RbKZn2Bi2 (P-3m1)

RbKZn2Bi2 was derived from RbKZn2Sb2 (P-3m1) by replacing Sb by Bi.

Method
Structure relaxed by PBEsol in the program VASP. Also run on that structure: TASK (VASP). Relaxed separately: the machine-learned potential PET-OMat-S.

Computing times, on virtual CPUs of a shared Intel Xeon server
Method | k-points | One run
PBEsol (VASP) | 10×10×4 | 3.3 min on 1 CPU
LAK (VASP) | 10×10×4 | 7.1 min on 4 CPUs
TASK (VASP) | 10×10×4 | 5.7 min on 4 CPUs
HSE06 (VASP) | 6×6×2 | 8.2 min on 16 CPUs
PET-OMat-S | n/a | under 1 s on 1 CPU
One run is the wall time to compute the 6-atom cell from scratch, at fixed geometry with those k-points, plus any analysis of its bands, orbitals and charges, which differs between methods.

Spin-orbit coupling is left out of the properties listed below, though the crystal holds Bi. TASK is a meta-GGA for band gaps, whose exchange depends strongly on the kinetic energy density, with LDA correlation.

Structure
The crystal is trigonal (P-3m1). Its primitive cell in extended XYZ format, in Å:
6
Lattice="4.6565 0 0 -2.3283 4.0327 0 0 0 10.8771" pbc="T T T"
K 0 0 5.439
Zn 0 2.688 2.855
Zn 2.328 1.344 8.022
Rb 0 0 0
Bi 0 2.688 8.082
Bi 2.328 1.344 2.795

Properties
Property | PBEsol | PET-OMat-S | TASK
Band gap (eV) | 0.00 | n/a | 0.12
Formation energy (eV/atom) | −0.254 | −0.251 | n/a
Volume per atom (Å³) | 34.04 | 36.71 | n/a
Bulk modulus (GPa) | 24 | 19 | n/a
Shear modulus (GPa) | 15 | 13 | n/a
Debye temperature from elasticity (K) | 168 | 160 | n/a
Highest TO phonon at Γ (cm⁻¹) | 172 | 157 | n/a

It has no band gap in PBEsol.

Stability
At 0 K, PBEsol finds no imaginary vibration at the zone centre.